Relaxed structures: Ti8Si

Films of Ti8Si with (100) faces were cut to different thicknesses. Each has the bulk's composition, and bare surfaces. The in-plane lattice was held at the bulk's, and all atoms relaxed.

Ti8Si (I4/mmm), relaxed in PBEsol:
{"group": "I4/mmm", "cell": {"a": 8.587, "c": 3.889}, "sites": [["Si", "2a", 0, 0, 0], ["Ti", "8h", 0.16, 0.16, 0.5], ["Ti", "8i", 0, 0.3287, 0]]}

The (100) surface of Ti8Si (I4/mmm), 4.3 Å film, relaxed in r2SCAN:
9
Lattice="8.6715 0 0 0 3.9386 0 0 0 15.9395" pbc="T T F"
Ti 0 0 6.599
Ti 3.009 0 6.667
Ti 5.663 0 6.667
Ti 1.471 1.969 7.97
Si 4.336 1.969 7.97
Ti 7.201 1.969 7.97
Ti 0 0 9.34
Ti 3.009 0 9.272
Ti 5.663 0 9.272

The (100) surface of Ti8Si (I4/mmm), 4.3 Å film, relaxed in PBEsol:
9
Lattice="8.587 0 0 0 3.8888 0 0 0 15.9395" pbc="T T F"
Ti 0 0 6.612
Ti 2.989 0 6.68
Ti 5.598 0 6.68
Ti 1.456 1.944 7.97
Si 4.293 1.944 7.97
Ti 7.131 1.944 7.97
Ti 0 0 9.328
Ti 2.989 0 9.26
Ti 5.598 0 9.26

The (100) surface of Ti8Si (I4/mmm), 8.6 Å film, relaxed in r2SCAN:
18
Lattice="8.6715 0 0 0 3.9386 0 0 0 20.2312" pbc="T T F"
Ti 3.148 0 6.568
Ti 5.523 0 6.568
Ti 0 0 6.655
Ti 1.503 1.969 7.999
Si 4.336 1.969 7.969
Ti 7.169 1.969 7.999
Ti 2.945 0 9.294
Ti 5.727 0 9.294
Ti 0 0 9.432
Ti 4.336 1.969 10.799
Ti 1.391 1.969 10.938
Ti 7.281 1.969 10.938
Ti 2.833 0 12.233
Ti 5.839 0 12.233
Si 0 0 12.262
Ti 4.336 1.969 13.577
Ti 1.187 1.969 13.664
Ti 7.484 1.969 13.664

The (100) surface of Ti8Si (I4/mmm), 8.6 Å film, relaxed in PBEsol:
18
Lattice="8.587 0 0 0 3.8888 0 0 0 20.2312" pbc="T T F"
Ti 3.082 0 6.606
Ti 5.504 0 6.606
Ti 0 0 6.698
Ti 1.491 1.944 8.026
Si 4.293 1.944 7.979
Ti 7.096 1.944 8.026
Ti 2.923 0 9.302
Ti 5.663 0 9.302
Ti 0 0 9.447
Ti 4.293 1.944 10.784
Ti 1.37 1.944 10.929
Ti 7.217 1.944 10.929
Ti 2.803 0 12.205
Ti 5.784 0 12.205
Si 0 0 12.252
Ti 4.293 1.944 13.533
Ti 1.211 1.944 13.625
Ti 7.376 1.944 13.625

The (100) surface of Ti8Si (I4/mmm), 12.9 Å film, relaxed in r2SCAN:
27
Lattice="8.6715 0 0 0 3.9386 0 0 0 24.5229" pbc="T T F"
Ti 0 0 6.636
Ti 3.178 0 6.555
Ti 5.493 0 6.555
Ti 1.492 1.969 7.979
Si 4.336 1.969 7.971
Ti 7.18 1.969 7.979
Ti 2.945 0 9.287
Ti 5.726 0 9.287
Ti 0 0 9.421
Ti 4.336 1.969 10.805
Ti 1.398 1.969 10.881
Ti 7.274 1.969 10.881
Si 0 0 12.261
Ti 2.844 0 12.261
Ti 5.827 0 12.261
Ti 1.398 1.969 13.642
Ti 7.274 1.969 13.642
Ti 4.336 1.969 13.718
Ti 0 0 15.102
Ti 2.945 0 15.236
Ti 5.726 0 15.236
Ti 1.492 1.969 16.544
Ti 7.18 1.969 16.544
Si 4.336 1.969 16.552
Ti 0 0 17.887
Ti 3.178 0 17.968
Ti 5.493 0 17.968

The (100) surface of Ti8Si (I4/mmm), 12.9 Å film, relaxed in PBEsol:
27
Lattice="8.587 0 0 0 3.8888 0 0 0 24.5229" pbc="T T F"
Ti 3.102 0 6.615
Ti 5.485 0 6.615
Ti 0 0 6.694
Ti 1.484 1.944 8.019
Si 4.293 1.944 8.003
Ti 7.103 1.944 8.019
Ti 2.924 0 9.322
Ti 5.663 0 9.322
Ti 0 0 9.452
Ti 4.293 1.944 10.819
Ti 1.383 1.944 10.894
Ti 7.204 1.944 10.894
Si 0 0 12.261
Ti 2.816 0 12.261
Ti 5.771 0 12.261
Ti 1.383 1.944 13.629
Ti 7.204 1.944 13.629
Ti 4.293 1.944 13.704
Ti 0 0 15.071
Ti 2.924 0 15.201
Ti 5.663 0 15.201
Ti 1.484 1.944 16.504
Si 4.293 1.944 16.52
Ti 7.103 1.944 16.504
Ti 0 0 17.829
Ti 3.102 0 17.908
Ti 5.485 0 17.908

The (100) surface of Ti8Si (I4/mmm), 17.2 Å film, relaxed in r2SCAN:
36
Lattice="8.6715 0 0 0 3.9386 0 0 0 28.8146" pbc="T T F"
Ti 3.174 0 6.53
Ti 5.497 0 6.53
Ti 0 0 6.61
Si 4.336 1.969 7.947
Ti 1.493 1.969 7.954
Ti 7.178 1.969 7.954
Ti 2.949 0 9.266
Ti 5.723 0 9.266
Ti 0 0 9.403
Ti 4.336 1.969 10.776
Ti 1.394 1.969 10.86
Ti 7.277 1.969 10.86
Si 0 0 12.248
Ti 2.847 0 12.231
Ti 5.824 0 12.231
Ti 1.393 1.969 13.625
Ti 7.279 1.969 13.625
Ti 4.336 1.969 13.713
Ti 0 0 15.102
Ti 2.943 0 15.19
Ti 5.728 0 15.19
Ti 1.488 1.969 16.584
Si 4.336 1.969 16.566
Ti 7.183 1.969 16.584
Ti 0 0 18.038
Ti 2.941 0 17.955
Ti 5.73 0 17.955
Ti 4.336 1.969 19.411
Ti 1.387 1.969 19.548
Ti 7.284 1.969 19.548
Si 0 0 20.867
Ti 2.843 0 20.86
Ti 5.829 0 20.86
Ti 4.336 1.969 22.204
Ti 1.161 1.969 22.285
Ti 7.51 1.969 22.285

The (100) surface of Ti8Si (I4/mmm), 17.2 Å film, relaxed in PBEsol:
36
Lattice="8.587 0 0 0 3.8888 0 0 0 28.8146" pbc="T T F"
Ti 3.097 0 6.612
Ti 5.49 0 6.612
Ti 0 0 6.694
Ti 1.486 1.944 8.016
Si 4.293 1.944 8
Ti 7.101 1.944 8.016
Ti 2.927 0 9.322
Ti 5.66 0 9.322
Ti 0 0 9.458
Ti 4.293 1.944 10.812
Ti 1.378 1.944 10.897
Ti 7.209 1.944 10.897
Ti 2.816 0 12.242
Ti 5.771 0 12.242
Si 0 0 12.274
Ti 1.378 1.944 13.632
Ti 7.208 1.944 13.632
Ti 4.293 1.944 13.718
Ti 0 0 15.097
Ti 2.915 0 15.182
Ti 5.672 0 15.182
Si 4.293 1.944 16.54
Ti 1.477 1.944 16.572
Ti 7.11 1.944 16.572
Ti 2.916 0 17.918
Ti 5.671 0 17.918
Ti 0 0 18.002
Ti 4.293 1.944 19.357
Ti 1.366 1.944 19.492
Ti 7.221 1.944 19.492
Si 0 0 20.815
Ti 2.807 0 20.798
Ti 5.78 0 20.798
Ti 4.293 1.944 22.121
Ti 1.196 1.944 22.203
Ti 7.391 1.944 22.203
